Cd2Zn8S8TeSe (Pm)

Cd2Zn8S8TeSe was built from CdZn4S4Te (R3m; itself made from ZnS by substitution) by replacing 50% of the Te by Se in an ordered pattern.

PBEsol: plane-wave DFT (VASP), gave the structure
PBEsol0: hybrid DFT (VASP), at the PBEsol geometry
PET-MAD-S 1.6: machine-learned potential, relaxed for itself

Computing times, on virtual CPUs of a shared server
Method | k-points | One run
PBEsol (VASP) | 5×3×1 | not given
GLLB-SC (GPAW) | 5×3×1 | 80 s on 2 CPUs
PBEsol0 (VASP) | 3×2×1 | not given
PET-MAD-S 1.6 | n/a | under 1 s on 1 CPU
One run is the wall time to compute the 20-atom cell from scratch, at fixed geometry with those k-points, plus any analysis of its bands, orbitals and charges, which differs between methods.

Spin-orbit coupling is left out of the properties listed below, though the crystal holds Te. The formation energy's elemental references include the S8 molecule.

The crystal is monoclinic (Pm). Its primitive cell in fractional coordinates:
a, b, c = 3.924, 6.776, 16.287 Å; α, β, γ = 97.99°, 90°, 90°
S 0 0.0806 0.2487
S 0.5 0.5852 0.2452
S 0.5 0.9897 0.4673
S 0 0.4903 0.4646
S 0 0.2197 0.6547
S 0.5 0.7168 0.652
S 0 0.9431 0.8393
S 0.5 0.4496 0.843
Zn 0 0.7345 0.1989
Zn 0.5 0.2349 0.2068
Zn 0.5 0.0383 0.6107
Zn 0 0.5364 0.6084
Zn 0 0.2671 0.7993
Zn 0.5 0.7634 0.7955
Zn 0 0.9781 0.9816
Zn 0.5 0.508 0.9863
Cd 0 0.1337 0.4043
Cd 0.5 0.6366 0.4015
Se 0 0.6803 0.0457
Te 0.5 0.1804 0.0462

Property | Method and value
Band gap (eV) | PBEsol gives 0.56, PBEsol0 gives 2.30
Formation energy (eV/atom) | PBEsol gives −0.678, PET-MAD-S 1.6 gives −0.887
Volume per atom (Å³) | PBEsol gives 21.44, PET-MAD-S 1.6 gives 21.84
Bulk modulus (GPa) | PET-MAD-S 1.6 gives 66

In PBEsol the gap is direct in this ordered cell; the conduction edge is mainly Zn s and S s. The force field Stillinger-Weber disagrees on the bulk modulus, giving 86 GPa.

At 0 K, PET-MAD-S 1.6 finds no imaginary vibration in a supercell of 80 atoms.